Crystal record: NaLaTi2O6 (Amm2)

The starting structure is that of BaTiO3 (R3m), with Ba replaced by equal parts of Na and La in one ordered arrangement.

Method
The geometry is from PBEsol (VASP, 520 eV cutoff) under symmetry constraints. Values from the machine-learned potential SevenNet-0+D3(BJ) follow a separate relaxation.

Computing times, on virtual CPUs of a shared server
Method | k-points | One run
PBEsol (VASP) | 7×7×3 | 3.3 min on 1 CPU
SevenNet-0+D3(BJ) | n/a | under 1 s on 1 CPU
One run is the wall time to compute the 10-atom cell from scratch, at fixed geometry with those k-points, plus any analysis of its bands, orbitals and charges, which differs between methods.

A machine-learned potential finds that this structure, once disturbed, distorts and gains at least 14 meV per atom. The relaxed crystal lies within 0.1 Å of the higher symmetry P4/mmm. In a test of crystals so near a higher symmetry, about one in twenty had stopped over 1 meV per atom short of its minimum.

Properties
Band gap (eV): PBEsol gives 1.94
Formation energy (eV/atom): PBEsol gives −3.165, SevenNet-0+D3(BJ) gives −3.148
Volume per atom (Å³): PBEsol gives 11.56, SevenNet-0+D3(BJ) gives 11.73

In PBEsol the gap is indirect; the valence edge is mainly O p; the conduction edge is mainly Ti d. mBJ in the program VASP has no result, as it failed a test of convergence.

Experiment
A sample of this composition has been made, with a cell that fits R-3c (Jimenez et al., 2009).

Stability
At 0 K, SevenNet-0+D3(BJ) finds a vibration that is very soft or unstable.

Structure
data_NaLaTi2O6
_symmetry_space_group_name_H-M 'Amm2'
_symmetry_Int_Tables_number 38
_cell_length_a 7.792
_cell_length_b 5.446
_cell_length_c 5.446
_cell_angle_alpha 90
_cell_angle_beta 90
_cell_angle_gamma 90
loop_
_atom_site_label
_atom_site_fract_x
_atom_site_fract_y
_atom_site_fract_z
O1 0.2679 0.2502 0.2565
O2 0 0 0.5065
O3 0.5 0 0.5067
Na1 0 0 0.0036
Ti1 0.2411 0 0.505
La1 0.5 0 0.005